Relaxed structures: MgCuO2

One point defect at a time was put into MgCuO2: Mg vacancy; Cu vacancy; H interstitial. The perfect cell has 32 atoms. Its lattice was held, and the atoms relaxed.

MgCuO2 (I41/amd), relaxed in LDA (VASP):
{"group": "I4_1/amd", "origin": 2, "cell": {"a": 3.999, "c": 9.062}, "sites": [["Cu", "4b", 0, 0.25, 0.375], ["Mg", "4a", 0, 0.25, 0.875], ["O", "8e", 0, 0.25, 0.1119]]}

A neutral Mg vacancy in MgCuO2 (I41/amd), 32-atom cell, relaxed in LDA (VASP):
{"group": "I-42m", "cell": {"a": 5.656, "c": 18.123}, "sites": [["Cu", "4c", 0, 0.5, 0], ["Cu", "4e", 0, 0, 0.2531], ["Cu", "8i", 0.2456, 0.2456, 0.88], ["Mg", "2b", 0, 0, 0.5], ["Mg", "4d", 0, 0.5, 0.25], ["Mg", "8i", 0.2459, 0.2459, 0.1214], ["O", "4e", 0, 0, 0.1416], ["O", "4e", 0, 0, 0.3701], ["O", "8h", 0, 0.5, 0.1282], ["O", "8i", 0.2415, 0.2415, 0.7434], ["O", "8i", 0.2432, 0.2432, 0.5059]]}

A neutral Cu vacancy in MgCuO2 (I41/amd), 32-atom cell, relaxed in LDA (VASP):
{"group": "I-42m", "cell": {"a": 5.656, "c": 18.123}, "sites": [["Cu", "2b", 0, 0, 0.5], ["Cu", "4d", 0, 0.5, 0.25], ["Cu", "8i", 0.2483, 0.2483, 0.8775], ["Mg", "4c", 0, 0.5, 0], ["Mg", "4e", 0, 0, 0.2498], ["Mg", "8i", 0.2487, 0.2487, 0.122], ["O", "4e", 0, 0, 0.1336], ["O", "4e", 0, 0, 0.3651], ["O", "8h", 0, 0.5, 0.1183], ["O", "8i", 0.229, 0.229, 0.5025], ["O", "8i", 0.25, 0.25, 0.2465]]}

A neutral H interstitial in MgCuO2 (I41/amd), 32-atom cell, relaxed in LDA (VASP):
33
Lattice="3.9992 3.9992 0 -3.9992 3.9992 0 0 -3.9992 9.0617" pbc="T T T"
O -2 4.06 0.105
O 2 4.06 0.123
O -2 2.065 2.113
O 2 2.056 2.113
Cu 0 2.06 2.231
Mg -2 4.06 2.154
Mg 2 4.06 2.212
Cu 0 6.059 2.231
O 0.015 0.061 2.384
O -0.015 4.06 2.384
O 2 4.06 4.327
O -2 4.06 4.367
Mg -0.049 0.061 4.477
Cu -2 1.997 4.451
Cu 2 2.123 4.451
Mg 0.049 4.06 4.477
O 0 -1.939 4.611
O 0 2.06 4.611
H 2 0.061 5.39
O -0.013 0.061 6.601
O 0.013 4.06 6.601
Mg 0 -1.939 6.753
Cu -2 0.061 6.779
Mg 0 2.06 6.753
O -2 2.068 6.918
O 2 2.052 6.918
Cu 2 0.061 7.09
O 0 -1.939 8.916
O 0 2.06 8.916
Cu 0.012 -3.939 9.045
Mg 2 -1.953 9.045
Mg -2 -1.925 9.045
Cu -0.012 0.061 9.045
